Crystal record: In5BP4Sb2 (Pm)

This crystal was built from In5GaP4Sb2 (Pm; itself made from InP by substitution) by replacing Ga by B.

How was it computed?
Structure relaxed by r2SCAN in the program VASP. Also run on that structure: the hybrid HSE06 (VASP). Relaxed separately: PBEsol (VASP) and the machine-learned potential PET-OMAD-S.

Computing times, on virtual CPUs of a shared Intel Xeon server
Method | k-points | One run
r2SCAN (VASP) | 4×6×3 | 3.7 min on 4 CPUs
PBEsol (VASP) | 4×6×3 | 3.1 min on 2 CPUs
r2SCANh (VASP) | 2×3×2 | 2.9 min on 16 CPUs
HSE06 (VASP) | 2×4×2 | 8.9 min on 16 CPUs
PET-OMAD-S | n/a | under 1 s on 1 CPU
One run is the wall time to compute the 12-atom cell from scratch, at fixed geometry with those k-points, plus any analysis of its bands, orbitals and charges, which differs between methods. Semilocal runs correct the energies, forces and stresses of HSE06 (VASP) for a coarse k-mesh, and a single run's time leaves them out.

Spin-orbit coupling is left out of the properties listed below, though the crystal holds Sb. The formation energy's elemental references include orthorhombic P. The HSE06 k-mesh is coarse, which can put its gap about 0.1 eV off.

Where are the atoms?
The crystal is monoclinic (Pm). Its primitive cell in POSCAR format:
In5BP4Sb2
1.0
7.2913 0 -0.0378
0 4.1574 0
-0.0535 0 10.1901
P B In Sb
4 1 5 2
Direct
0.4984 0.5 0.2525
0.0096 0 0.2288
0.6616 0 0.9307
0.1641 0.5 0.8836
0.1648 0.5 0.6894
0.004 0 0.9792
0.4871 0.5 0.9996
0.3288 0 0.3342
0.8434 0.5 0.3147
0.6648 0 0.6838
0.8763 0.5 0.593
0.2971 0 0.6106

B has 1 P at 1.98 and 3 Sb at 2.31 to 2.43 Å.

What does the calculation predict?
Property | Method and value
Band gap (eV) | r2SCAN gives 0.19, HSE06 gives 0.53, PBEsol gives 0.00
Formation energy (eV/atom) | r2SCAN gives −0.175, PBEsol gives −0.036, PET-OMAD-S gives −0.047
Volume per atom (Å³) | r2SCAN gives 25.74, PBEsol gives 25.36, PET-OMAD-S gives 25.27
Bulk modulus (GPa) | PET-OMAD-S gives 62

The r2SCAN gap is so narrow that the bands may be crossed or inverted.

What is known of its stability?
At 0 K, PET-OMAD-S finds no imaginary vibration in a supercell of 24 atoms.